Crystal record: CrZr2N3 (I4/mmm)

CrZr2N3 was built from HfZr2N3 (I4/mmm; itself made from ZrN by substitution) by replacing Hf by Cr.

The geometry is from PBE (VASP, 520 eV cutoff) under symmetry constraints. Values from the machine-learned potential MACE-MPA-0 follow a separate relaxation.

Computing times, on virtual CPUs of a shared server
Method | k-points | One run
PBE (VASP) | 11×11×11 | 2.9 min on 2 CPUs
r2SCAN (VASP) | 11×11×11 | 3.2 min on 4 CPUs
MACE-MPA-0 | n/a | under 1 s on 1 CPU
One run is the wall time to compute the 6-atom cell from scratch, at fixed geometry with those k-points, plus any analysis of its bands, orbitals and charges, which differs between methods.

The plasma energy is the unscreened one, from the bands' slopes on the Fermi surface, which was sampled on a fine grid of its own, and not on the k-mesh. It is not the plasmon's energy, which is shifted by transitions between bands. Among metals that have been measured, Drude fits to optical data mostly come within 10% of such values for simple and noble metals. They are up to about 40% lower for transition metals and their compounds, and lower still for strongly correlated ones. The mean over directions is a root mean square, and can be far from the value in any one direction: here the values in the basal plane and along c differ by a factor of up to 1.8. Bulk CrZr2N3 was computed with parallel spins. At its relaxed geometry under PBE, the lower of two antiparallel starts ends within 15 meV per magnetic atom, so the true order is left open.

{"space_group": "I4/mmm (No. 139)", "abc_angstrom": [3.199, 3.199, 13.348], "angles": [90, 90, 90], "sites": [["N", "4e", 0, 0, 0.1626], ["N", "2b", 0, 0, 0.5], ["Zr", "4e", 0, 0, 0.3427], ["Cr", "2a", 0, 0, 0]]}

At 0 K, MACE-MPA-0 finds no imaginary vibration in a supercell of 24 atoms.

Method | Formation energy (eV/atom) | Spin moment per atom (μB) | Volume per atom (Å³) | Drude plasma energy (mean over directions), in eV
PBE | −1.294 | 0.44 | 11.38 | 5.98
MACE-MPA-0 | −1.269 | n/a | 11.36 | n/a

It has no band gap in PBE, and the states at the Fermi level are mainly Cr d and Zr d.